Monoclinic TaMo3CN from first principles

The starting structure is that of Mo2N (R-3m), with 1/4 of the Mo replaced by Ta and 1/2 of the N replaced by C in one ordered arrangement.

How was it computed?
The geometry is from r2SCAN (VASP, 520 eV cutoff) under symmetry constraints. Values from PBEsol (VASP) and the machine-learned potential PET-OMat-S follow a separate relaxation.

Computing times, on virtual CPUs of a shared AMD EPYC server
Method | k-points | One run
r2SCAN (VASP) | 14×14×8 | 4.3 min on 12 CPUs
PBEsol (VASP) | 14×14×8 | 3.9 min on 8 CPUs
SCAN (VASP) | 14×14×8 | 3.8 min on 16 CPUs
PET-OMat-S | n/a | under 1 s on 1 CPU
One run is the wall time to compute the 6-atom cell from scratch, at fixed geometry with those k-points, plus any analysis of its bands, orbitals and charges, which differs between methods.

The formation energy's elemental references include diamond-cubic C. The density of states is a broadened average over interpolated bands, and can be 20% or more from the value at the Fermi level itself.

Where are the atoms?
The crystal is monoclinic, Cm (No. 8), with a = 10.062 Å, b = 2.945 Å, c = 5.174 Å, β = 99.8°. Its sites are C 2a (0.4974, 0, 0.499); N 2a (0.9990, 0, 0.003); Mo 2a (0.3668, 0, 0.128), 2a (0.8759, 0, 0.633), 2a (0.6318, 0, 0.870); Ta 2a (0.1289, 0, 0.367).

What does the calculation predict?
Property | r2SCAN | PBEsol | PET-OMat-S
Formation energy (eV/atom) | −0.315 | −0.357 | −0.287
Volume per atom (Å³) | 12.59 | 12.36 | 12.64
Bulk modulus (GPa) | n/a | n/a | 254
Density of states at E_F (states/eV per atom) | 0.52 | 0.55 | n/a

It has no band gap in r2SCAN, and the states at the Fermi level are mainly Mo d.

What is known of its stability?
At 0 K, PET-OMat-S finds no imaginary vibration in a supercell of 48 atoms.